Trigonal Fe3Co2Mn from first principles

Fe3Co2Mn was modelled from Fe3Co2Pd (P-3m1; itself made from CoFe by substitution) by replacing Pd by Mn.

How was it computed?
We optimised the atoms and lattice with plane-wave PBEsol in GPAW, keeping the symmetry. For comparison we relaxed it with the machine-learned potential MACE-MPA-0.

Computing times, on virtual CPUs of a shared server
Method | k-points | One run
PBEsol (GPAW) | 11×11×8 | 2.3 min on 8 CPUs
MACE-MPA-0 | n/a | under 1 s on 1 CPU
One run is the wall time to compute the 6-atom cell from scratch, at fixed geometry with those k-points, plus any analysis of its bands, orbitals and charges, which differs between methods.

The density of states is a broadened average over interpolated bands, and can be 20% or more from the value at the Fermi level itself. The formation energy's elemental references include antiferromagnetic fcc Mn. The spins were started parallel, and another order may lie lower.

Where are the atoms?
The crystal is trigonal, P-3m1 (No. 164), with a = 3.969 Å, c = 4.860 Å. Its sites are Fe 1a (0, 0, 0), 2d (2/3, 1/3, 0.334); Co 2d (1/3, 2/3, 0.167); Mn 1b (0, 0, 1/2).

What is known of its stability?
At 0 K, MACE-MPA-0 finds no imaginary vibration in a supercell of 48 atoms. In PBEsol it is unstable against its elements.

What does the calculation predict?
Property | PBEsol | MACE-MPA-0
Formation energy (eV/atom) | 0.055 | 0.028
Spin moment per atom (μB) | 2.07 | n/a
Volume per atom (Å³) | 11.05 | 11.50
Bulk modulus (GPa) | n/a | 167
Density of states at E_F (states/eV per atom) | 0.97 | n/a

It has no band gap in PBEsol, and the states at the Fermi level are mainly Fe d, Mn d and Co d.